Computed properties of Tl2Ag2SeS (I-4m2)

Tl2Ag2SeS was built from TlCuSe (P4/nmm) by replacing Cu by Ag, then making a 1 + 1 superlattice of Se and S (100) planes, then rearranging the S and Se atoms into a pattern of space group I-4m2.

Method
r2SCAN: meta-GGA DFT (VASP), gave the structure
HSE06: hybrid DFT (VASP), at the r2SCAN geometry
PBEsol: plane-wave DFT (VASP), relaxed for itself
MACE-MPA-0: machine-learned potential, relaxed for itself

Computing times, on virtual CPUs of a shared Intel Xeon server
Method | k-points | One run
r2SCAN (VASP) | 3×3×3 | not given
r2SCAN (GPAW) | 3×3×3 | 15 min on 8 CPUs
PBEsol (VASP) | 3×3×3 | not given
MGGAC (VASP) | 3×3×3 | not given
HSE06 (VASP) | 2×2×2 | not given
MACE-MPA-0 | n/a | under 1 s on 1 CPU
One run is the wall time to compute the 24-atom cell from scratch, at fixed geometry with those k-points, plus any analysis of its bands, orbitals and charges, which differs between methods.

Spin-orbit coupling is left out of the properties listed below, though the crystal holds Tl. The formation energy's elemental references include the S8 molecule.

Structure
The crystal is tetragonal, I-4m2 (No. 119), with a = 8.506 Å, c = 16.518 Å. Its sites are Ag 8h (0.249, 0.251, 1/4), 4e (0, 0, 0.2502), 2c (0, 1/2, 1/4), 2d (1/2, 0, 1/4); S 8i (0.248, 0, 0.1524); Se 8i (0, 0.251, 0.3598); Tl 8i (0, 0.237, 0.0782), 8i (0.263, 0, 0.4207).

Properties
Property | Method and value
Band gap (eV) | r2SCAN gives 0.74, HSE06 gives 1.09, PBEsol gives 0.28
Formation energy (eV/atom) | r2SCAN gives −0.297, PBEsol gives −0.199, MACE-MPA-0 gives −0.233
Volume per atom (Å³) | r2SCAN gives 24.90, PBEsol gives 23.46, MACE-MPA-0 gives 25.57
Harmonic-mean electron mass (m_e) | r2SCAN gives 0.188
Harmonic-mean hole mass (m_e) | r2SCAN gives 0.65

In r2SCAN the gap is indirect; the valence edge is mainly Se p, S p and Ag d; the conduction edge is mainly Tl p and Ag s.

Stability
At 0 K, MACE-MPA-0 finds almost no stiffness against one strain.